Relaxed structures: SrMg5Se6

In SrMg5Se6, a fraction x of the Se atoms was replaced by S. Every composition used one cell of 12 atoms with 6 of these sites, and the atoms and the lattice relaxed.

SrMg5Se5S (Cm), relaxed in PBEsol (VASP):
{"group": "Cm", "cell": {"a": 6.785, "b": 11.779, "c": 6.774, "beta": 109.25}, "sites": [["Mg", "2a", 0.0088, 0.5, 0.4956], ["Mg", "4b", 0.0038, 0.335, 0.0037], ["Mg", "4b", 0.4936, 0.3395, 0.4988], ["S", "2a", 0.237, 0.5, 0.2659], ["Se", "2a", 0.2647, 0, 0.7334], ["Se", "4b", 0.2336, 0.3223, 0.7395], ["Se", "4b", 0.2661, 0.1778, 0.2587], ["Sr", "2a", 0.4952, 0.5, 0.0038]]}

SrMg5Se5S (Cm), relaxed in r2SCAN (VASP):
{"group": "Cm", "cell": {"a": 6.821, "b": 11.843, "c": 6.806, "beta": 109.22}, "sites": [["Mg", "2a", 0.0086, 0.5, 0.4957], ["Mg", "4b", 0.0036, 0.3346, 0.0034], ["Mg", "4b", 0.4937, 0.3381, 0.4995], ["S", "2a", 0.237, 0.5, 0.2675], ["Se", "2a", 0.2638, 0, 0.7318], ["Se", "4b", 0.2333, 0.3225, 0.7399], ["Se", "4b", 0.2669, 0.1783, 0.2575], ["Sr", "2a", 0.4957, 0.5, 0.0046]]}

SrMg5Se2S4 (C2), relaxed in PBEsol (VASP):
{"group": "C2", "cell": {"a": 6.629, "b": 11.507, "c": 6.618, "beta": 109.32}, "sites": [["Mg", "2a", 0, 0.3326, 0], ["Mg", "2a", 0, 0.6622, 0], ["Mg", "2b", 0, 0.1561, 0.5], ["Mg", "2b", 0, 0.511, 0.5], ["Mg", "2b", 0, 0.8335, 0.5], ["S", "4c", 0.2332, 0.6777, 0.7404], ["S", "4c", 0.2359, 0.4996, 0.2666], ["Se", "4c", 0.2337, 0.3221, 0.7402], ["Sr", "2a", 0, 0.0059, 0]]}

SrMg5Se2S4 (C2), relaxed in r2SCAN (VASP):
{"group": "C2", "cell": {"a": 6.662, "b": 11.571, "c": 6.648, "beta": 109.27}, "sites": [["Mg", "2a", 0, 0.3326, 0], ["Mg", "2a", 0, 0.6626, 0], ["Mg", "2b", 0, 0.1574, 0.5], ["Mg", "2b", 0, 0.5112, 0.5], ["Mg", "2b", 0, 0.8322, 0.5], ["S", "4c", 0.2324, 0.6776, 0.7406], ["S", "4c", 0.2361, 0.4999, 0.268], ["Se", "4c", 0.2336, 0.3217, 0.7413], ["Sr", "2a", 0, 0.0056, 0]]}

SrMg5SeS5 (P1), relaxed in PBEsol (VASP):
12
Lattice="3.2869 -5.7081 -0.0047 3.291 5.7105 0.0151 -2.1843 0.01 6.1909" pbc="T T T"
Mg 3.243 -1.918 0.031
Sr 0.028 0.032 0.02
Mg 3.32 1.894 0.037
S 1.178 -2.033 1.594
S 4.246 0.007 1.646
S 1.192 2.041 1.617
Mg 2.151 -3.867 3.067
Mg 2.185 0.08 3.099
Mg 2.257 3.818 3.092
S 0.127 -0.004 4.526
Se 3.206 -2.021 4.582
S 3.216 2.029 4.605

SrMg5SeS5 (P1), relaxed in r2SCAN (VASP):
12
Lattice="3.3035 -5.7408 -0.0051 3.3076 5.7431 0.0179 -2.1931 0.0117 6.2199" pbc="T T T"
Mg 3.262 -1.931 0.033
Sr 0.028 0.03 0.021
Mg 3.338 1.911 0.042
S 1.188 -2.053 1.594
S 1.203 2.054 1.623
S 4.263 0.012 1.66
Mg 2.163 -3.876 3.082
Mg 2.201 0.087 3.12
Mg 2.268 3.829 3.11
S 0.129 -0.006 4.533
Se 3.22 -2.034 4.61
S 3.228 2.043 4.63

SrMg5S6 (C2/m), relaxed in PBEsol (VASP):
{"group": "C2/m", "cell": {"a": 6.529, "b": 11.323, "c": 6.517, "beta": 109.5}, "sites": [["Mg", "2d", 0, 0.5, 0.5], ["Mg", "4g", 0, 0.3313, 0], ["Mg", "4h", 0, 0.1655, 0.5], ["S", "4i", 0.2354, 0.5, 0.2671], ["S", "8j", 0.2343, 0.3222, 0.7413], ["Sr", "2a", 0, 0, 0]]}

SrMg5S6 (C2/m), relaxed in r2SCAN (VASP):
{"group": "C2/m", "cell": {"a": 6.562, "b": 11.386, "c": 6.547, "beta": 109.48}, "sites": [["Mg", "2d", 0, 0.5, 0.5], ["Mg", "4g", 0, 0.3311, 0], ["Mg", "4h", 0, 0.1665, 0.5], ["S", "4i", 0.2355, 0.5, 0.2685], ["S", "8j", 0.2338, 0.3219, 0.7419], ["Sr", "2a", 0, 0, 0]]}
